Relaxed structures: Na2GeHfSe4

In Na2GeHfSe4, one Ge atom in 4 was replaced by Al, In or Bi. All runs used one cell of 32 atoms, in which the atoms and the lattice relaxed.

Na2GeHfSe4 (P2/m), relaxed in r2SCAN (VASP):
{"group": "P2/m", "cell": {"a": 6.958, "b": 3.939, "c": 7.152, "beta": 107.76}, "sites": [["Ge", "1g", 0.5, 0, 0.5], ["Hf", "1f", 0, 0.5, 0.5], ["Na", "1a", 0, 0, 0], ["Na", "1e", 0.5, 0.5, 0], ["Se", "2m", 0.2301, 0, 0.7177], ["Se", "2n", 0.2454, 0.5, 0.2797]]}

Na2GeHfSe4 (P2/m), relaxed in PBEsol (GPAW):
{"group": "P2/m", "cell": {"a": 6.911, "b": 3.904, "c": 7.133, "beta": 107.59}, "sites": [["Ge", "1g", 0.5, 0, 0.5], ["Hf", "1f", 0, 0.5, 0.5], ["Na", "1a", 0, 0, 0], ["Na", "1e", 0.5, 0.5, 0], ["Se", "2m", 0.2317, 0, 0.7164], ["Se", "2n", 0.2487, 0.5, 0.2815]]}

Al substituting for Ge in Na2GeHfSe4 (P2/m), 1 in 4, relaxed in r2SCAN (VASP):
{"group": "C2/m", "cell": {"a": 13.769, "b": 15.546, "c": 8.303, "beta": 124.4}, "sites": [["Al", "2c", 0, 0, 0.5], ["Ge", "2d", 0, 0.5, 0.5], ["Ge", "4h", 0, 0.2497, 0.5], ["Hf", "8j", 0.2469, 0.3748, 0.4949], ["Na", "2a", 0, 0, 0], ["Na", "2b", 0, 0.5, 0], ["Na", "4g", 0, 0.2441, 0], ["Na", "8j", 0.2484, 0.3747, 0.9986], ["Se", "4i", 0.2327, 0, 0.7164], ["Se", "4i", 0.2437, 0.5, 0.7168], ["Se", "8j", 0.0128, 0.1173, 0.2912], ["Se", "8j", 0.017, 0.3748, 0.274], ["Se", "8j", 0.2449, 0.2525, 0.7206]]}

Al substituting for Ge in Na2GeHfSe4 (P2/m), 1 in 4, relaxed in PBEsol (GPAW):
{"group": "C2/m", "cell": {"a": 13.689, "b": 15.387, "c": 8.3, "beta": 124.36}, "sites": [["Al", "2c", 0, 0, 0.5], ["Ge", "2d", 0, 0.5, 0.5], ["Ge", "4h", 0, 0.2503, 0.5], ["Hf", "8j", 0.2476, 0.3747, 0.4961], ["Na", "2a", 0, 0, 0], ["Na", "2b", 0, 0.5, 0], ["Na", "4g", 0, 0.244, 0], ["Na", "8j", 0.2475, 0.3752, 0.9982], ["Se", "4i", 0.2324, 0, 0.7153], ["Se", "4i", 0.2421, 0.5, 0.7159], ["Se", "8j", 0.0126, 0.118, 0.2915], ["Se", "8j", 0.0165, 0.3746, 0.2765], ["Se", "8j", 0.2431, 0.2523, 0.7193]]}

In substituting for Ge in Na2GeHfSe4 (P2/m), 1 in 4, spin-polarized, relaxed in r2SCAN (VASP):
{"group": "C2/m", "cell": {"a": 13.933, "b": 15.684, "c": 8.328, "beta": 124.85}, "sites": [["Ge", "2d", 0, 0.5, 0.5], ["Ge", "4h", 0, 0.2517, 0.5], ["Hf", "8j", 0.2472, 0.3744, 0.4995], ["In", "2c", 0, 0, 0.5], ["Na", "2a", 0, 0, 0], ["Na", "2b", 0, 0.5, 0], ["Na", "4g", 0, 0.2481, 0], ["Na", "8j", 0.2495, 0.3744, 0.9997], ["Se", "4i", 0.2429, 0.5, 0.7179], ["Se", "4i", 0.2463, 0, 0.7225], ["Se", "8j", 0.0166, 0.3743, 0.2785], ["Se", "8j", 0.0167, 0.1242, 0.2794], ["Se", "8j", 0.2433, 0.2506, 0.7182]]}

In substituting for Ge in Na2GeHfSe4 (P2/m), 1 in 4, spin-polarized, relaxed in PBEsol (GPAW):
{"group": "C2/m", "cell": {"a": 13.847, "b": 15.509, "c": 8.327, "beta": 124.81}, "sites": [["Ge", "2d", 0, 0.5, 0.5], ["Ge", "4h", 0, 0.2513, 0.5], ["Hf", "8j", 0.2473, 0.3743, 0.4996], ["In", "2c", 0, 0, 0.5], ["Na", "2a", 0, 0, 0], ["Na", "2b", 0, 0.5, 0], ["Na", "4g", 0, 0.2503, 0], ["Na", "8j", 0.2499, 0.375, 0.9998], ["Se", "4i", 0.2414, 0.5, 0.7167], ["Se", "4i", 0.2459, 0, 0.7214], ["Se", "8j", 0.0158, 0.3743, 0.2806], ["Se", "8j", 0.0164, 0.1249, 0.2803], ["Se", "8j", 0.2416, 0.2504, 0.7169]]}

Bi substituting for Ge in Na2GeHfSe4 (P2/m), 1 in 4, relaxed in r2SCAN (VASP):
{"group": "C2/m", "cell": {"a": 14.015, "b": 15.755, "c": 8.368, "beta": 124.98}, "sites": [["Bi", "2c", 0, 0, 0.5], ["Ge", "2d", 0, 0.5, 0.5], ["Ge", "4h", 0, 0.2543, 0.5], ["Hf", "8j", 0.248, 0.3736, 0.5034], ["Na", "2a", 0, 0, 0], ["Na", "2b", 0, 0.5, 0], ["Na", "4g", 0, 0.2539, 0], ["Na", "8j", 0.2484, 0.3739, 0.9963], ["Se", "4i", 0.243, 0.5, 0.7193], ["Se", "4i", 0.2491, 0.5, 0.2766], ["Se", "8j", 0.017, 0.3751, 0.2807], ["Se", "8j", 0.0174, 0.1284, 0.2715], ["Se", "8j", 0.2433, 0.2492, 0.7181]]}

Bi substituting for Ge in Na2GeHfSe4 (P2/m), 1 in 4, relaxed in PBEsol (GPAW):
{"group": "C2/m", "cell": {"a": 13.923, "b": 15.6, "c": 8.359, "beta": 124.93}, "sites": [["Bi", "2c", 0, 0, 0.5], ["Ge", "2d", 0, 0.5, 0.5], ["Ge", "4h", 0, 0.2533, 0.5], ["Hf", "8j", 0.2476, 0.3736, 0.5027], ["Na", "2a", 0, 0, 0], ["Na", "2b", 0, 0.5, 0], ["Na", "4g", 0, 0.2551, 0], ["Na", "8j", 0.2493, 0.3743, 0.9965], ["Se", "4i", 0.2417, 0.5, 0.7179], ["Se", "4i", 0.2493, 0.5, 0.2772], ["Se", "8j", 0.0162, 0.3753, 0.2824], ["Se", "8j", 0.017, 0.1294, 0.2729], ["Se", "8j", 0.2417, 0.2489, 0.7168]]}
